Relaxed structures: In3GaAs2Sb2

In In3GaAs2Sb2, one Sb atom in 8 was replaced by Sn, Te or Bi. All runs used one cell of 32 atoms, in which the atoms and the lattice relaxed.

In3GaAs2Sb2 (Pmm2), relaxed in HSE12:
{"group": "Pmm2", "cell": {"a": 4.38, "b": 8.784, "c": 6.209}, "sites": [["As", "1c", 0.5, 0, 0.4757], ["As", "1d", 0.5, 0.5, 0.5084], ["Ga", "1a", 0, 0, 0.2622], ["In", "1b", 0, 0.5, 0.2681], ["In", "2h", 0.5, 0.2426, 0.7335], ["Sb", "2g", 0, 0.24, 0.0093]]}

Sn substituting for Sb in In3GaAs2Sb2 (Pmm2), 1 in 8, relaxed in r2SCAN:
32
Lattice="-8.7614 -0.0018 -6.2508 8.7614 -0.0018 -6.2508 0 -8.8263 -6.2533" pbc="T T T"
As -2.196 -8.82 -15.483
As 2.196 -8.82 -15.483
In 0 -4.418 -14.179
Sb -4.378 -6.714 -12.57
Sb 0 -6.724 -12.577
Sb 4.378 -6.714 -12.57
Sb 0 -2.116 -12.563
In -6.57 -6.68 -10.834
In -2.186 -6.701 -10.831
In 2.186 -6.701 -10.831
In 6.57 -6.68 -10.834
In -2.198 -2.144 -10.818
In 2.198 -2.144 -10.818
As -6.565 -4.414 -9.429
As -2.187 -4.427 -9.442
As 2.187 -4.427 -9.442
As 6.565 -4.414 -9.429
In -4.37 -4.41 -7.927
In 0 -4.377 -7.91
In 4.37 -4.41 -7.927
Ga -4.374 -0.002 -7.893
Ga 0 -0.032 -7.895
Ga 4.374 -0.002 -7.893
Sb 0 -6.71 -6.324
Sb -4.364 -2.114 -6.309
Sn 0 -2.109 -6.331
Sb 4.364 -2.114 -6.309
In -2.136 -2.138 -4.577
In 2.136 -2.138 -4.577
As -2.196 -0.005 -2.962
As 2.196 -0.005 -2.962
Ga 0 0 -1.645

Sn substituting for Sb in In3GaAs2Sb2 (Pmm2), 1 in 8, relaxed in PBEsol:
32
Lattice="-8.7251 -0.0018 -6.2202 8.7251 -0.0018 -6.2202 0 -8.7895 -6.2228" pbc="T T T"
As -2.186 -8.784 -15.408
As 2.186 -8.784 -15.408
In 0 -4.399 -14.107
Sb -4.359 -6.686 -12.507
Sb 0 -6.697 -12.515
Sb 4.359 -6.686 -12.507
Sb 0 -2.108 -12.501
In -6.543 -6.652 -10.781
In -2.177 -6.673 -10.778
In 2.177 -6.673 -10.778
In 6.543 -6.652 -10.781
In -2.187 -2.136 -10.765
In 2.187 -2.136 -10.765
As -6.537 -4.395 -9.382
As -2.176 -4.409 -9.393
As 2.176 -4.409 -9.393
As 6.537 -4.395 -9.382
In -4.352 -4.39 -7.885
In 0 -4.36 -7.868
In 4.352 -4.39 -7.885
Ga -4.356 -0.002 -7.859
Ga 0 -0.031 -7.863
Ga 4.356 -0.002 -7.859
Sb 0 -6.682 -6.292
Sb -4.346 -2.105 -6.274
Sn 0 -2.1 -6.298
Sb 4.346 -2.105 -6.274
In -2.128 -2.13 -4.556
In 2.128 -2.13 -4.556
As -2.187 -0.007 -2.95
As 2.187 -0.007 -2.95
Ga 0 -0.001 -1.644

Te substituting for Sb in In3GaAs2Sb2 (Pmm2), 1 in 8, relaxed in r2SCAN:
32
Lattice="-8.8873 0.0008 -6.235 8.8873 0.0008 -6.235 0 -8.7978 -6.2339" pbc="T T T"
Ga 0 -8.727 -14.214
Ga -4.447 -8.787 -14.144
Ga 4.447 -8.787 -14.144
In 0 -4.401 -14.123
Sb -4.443 -6.699 -12.52
Sb 0 -6.706 -12.506
Sb 4.443 -6.699 -12.52
Sb 0 -2.095 -12.52
In -6.657 -6.673 -10.808
In -2.228 -6.668 -10.809
In 2.228 -6.668 -10.809
In 6.657 -6.673 -10.808
In -2.229 -2.118 -10.821
In 2.229 -2.118 -10.821
As -6.676 -4.412 -9.385
As -2.237 -4.385 -9.408
As 2.237 -4.385 -9.408
As 6.676 -4.412 -9.385
As -2.207 -8.782 -9.173
As 2.207 -8.782 -9.173
As -2.239 -0.005 -9.189
As 2.239 -0.005 -9.189
In 0 -4.479 -7.98
In -4.445 -4.407 -7.904
In 4.445 -4.407 -7.904
Sb 0 -6.701 -6.268
Sb -4.435 -2.096 -6.305
Te 0 -2.105 -6.283
Sb 4.435 -2.096 -6.305
In -2.299 -2.131 -4.503
In 2.299 -2.131 -4.503
Ga 0 0.001 -1.664

Te substituting for Sb in In3GaAs2Sb2 (Pmm2), 1 in 8, relaxed in PBEsol:
32
Lattice="-8.8454 0.0004 -6.2079 8.8454 0.0004 -6.2079 0 -8.7573 -6.2074" pbc="T T T"
Ga -4.427 -8.747 -14.086
Ga 0 -8.691 -14.149
Ga 4.427 -8.747 -14.086
In 0 -4.383 -14.06
Sb -4.423 -6.668 -12.465
Sb 4.423 -6.668 -12.465
Sb 0 -2.086 -12.465
Sb 0 -6.675 -12.449
In -6.627 -6.644 -10.761
In -2.218 -6.637 -10.761
In 2.218 -6.637 -10.761
In 6.627 -6.644 -10.761
In -2.22 -2.108 -10.776
In 2.22 -2.108 -10.776
As -2.228 -4.364 -9.368
As 2.228 -4.364 -9.368
As -6.646 -4.394 -9.345
As 6.646 -4.394 -9.345
As -2.198 -8.74 -9.132
As 2.198 -8.74 -9.132
As -2.228 -0.007 -9.148
As 2.228 -0.007 -9.148
Ga 0 -8.756 -7.867
In 0 -4.454 -7.941
In -4.425 -4.387 -7.871
In 4.425 -4.387 -7.871
Sb -4.414 -2.088 -6.279
Te 0 -2.094 -6.256
Sb 4.414 -2.088 -6.279
Sb 0 -6.67 -6.241
In -2.285 -2.121 -4.488
In 2.285 -2.121 -4.488

Bi substituting for Sb in In3GaAs2Sb2 (Pmm2), 1 in 8, relaxed in r2SCAN:
32
Lattice="-8.7855 0.0003 -6.2573 8.7855 0.0003 -6.2573 0 -8.8456 -6.2569" pbc="T T T"
As -2.203 -8.838 -15.498
As 2.203 -8.838 -15.498
Ga -4.39 -8.84 -14.154
Ga 0 -8.805 -14.193
Ga 4.39 -8.84 -14.154
In 0 -4.419 -14.189
Sb -4.392 -6.726 -12.579
Sb 0 -6.719 -12.577
Sb 4.392 -6.726 -12.579
Sb 0 -2.119 -12.579
In -6.583 -6.698 -10.843
In -2.201 -6.709 -10.842
In 2.201 -6.709 -10.842
In 6.583 -6.698 -10.843
In -2.194 -2.141 -10.841
In 2.194 -2.141 -10.841
As -2.205 -4.428 -9.458
As 2.205 -4.428 -9.458
As -6.583 -4.43 -9.433
As 6.583 -4.43 -9.433
As -2.202 -8.838 -9.218
As 2.202 -8.838 -9.218
In 0 -4.465 -7.971
In -4.387 -4.425 -7.93
In 4.387 -4.425 -7.93
Sb 0 -6.735 -6.318
Sb -4.397 -2.116 -6.324
Bi 0 -2.123 -6.323
Sb 4.397 -2.116 -6.324
In -2.232 -2.143 -4.545
In 2.232 -2.143 -4.545
Ga 0 -0.004 -1.636

Bi substituting for Sb in In3GaAs2Sb2 (Pmm2), 1 in 8, relaxed in PBEsol:
32
Lattice="-8.7462 0.0003 -6.2302 8.7462 0.0003 -6.2302 0 -8.8072 -6.2298" pbc="T T T"
As -2.194 -8.799 -15.432
As 2.194 -8.799 -15.432
Ga -4.37 -8.801 -14.097
Ga 0 -8.765 -14.137
Ga 4.37 -8.801 -14.097
In 0 -4.4 -14.125
Sb -4.372 -6.697 -12.525
Sb 0 -6.69 -12.522
Sb 4.372 -6.697 -12.525
Sb 0 -2.111 -12.524
In -6.553 -6.668 -10.796
In -2.191 -6.681 -10.795
In 2.191 -6.681 -10.795
In 6.553 -6.668 -10.796
In -2.184 -2.131 -10.794
In 2.184 -2.131 -10.794
As -6.554 -4.411 -9.39
As -2.196 -4.409 -9.417
As 2.196 -4.409 -9.417
As 6.554 -4.411 -9.39
As -2.192 -8.8 -9.177
As 2.192 -8.8 -9.177
In -4.367 -4.406 -7.893
In 0 -4.448 -7.936
In 4.367 -4.406 -7.893
Sb 0 -6.706 -6.289
Sb -4.377 -2.107 -6.296
Bi 0 -2.114 -6.296
Sb 4.377 -2.107 -6.296
In -2.224 -2.134 -4.523
In 2.224 -2.134 -4.523
Ga 0 -0.004 -1.633

Bi substituting for Sb in In3GaAs2Sb2 (Pmm2), 1 in 8, relaxed in HSE12:
32
Lattice="-8.7828 0.0003 -6.2173 8.7828 0.0003 -6.2173 0 -8.7963 -6.2169" pbc="T T T"
As -2.201 -8.789 -15.401
As 2.201 -8.789 -15.401
Ga -4.389 -8.791 -14.062
Ga 0 -8.76 -14.096
Ga 4.389 -8.791 -14.062
In 0 -4.394 -14.101
Sb -4.391 -6.685 -12.492
Sb 0 -6.677 -12.491
Sb 4.391 -6.685 -12.492
Sb 0 -2.112 -12.492
In -6.582 -6.658 -10.783
In -2.199 -6.667 -10.782
In 2.199 -6.667 -10.782
In 6.582 -6.658 -10.783
In -2.192 -2.132 -10.781
In 2.192 -2.132 -10.781
As -6.581 -4.405 -9.366
As -2.203 -4.403 -9.388
As 2.203 -4.403 -9.388
As 6.581 -4.405 -9.366
As -2.201 -8.789 -9.164
As 2.201 -8.789 -9.164
In -4.387 -4.401 -7.88
In 0 -4.437 -7.918
In 4.387 -4.401 -7.88
Sb 0 -6.694 -6.272
Sb -4.399 -2.109 -6.276
Bi 0 -2.115 -6.271
Sb 4.399 -2.109 -6.276
In -2.234 -2.135 -4.53
In 2.234 -2.135 -4.53
Ga 0 -0.004 -1.625
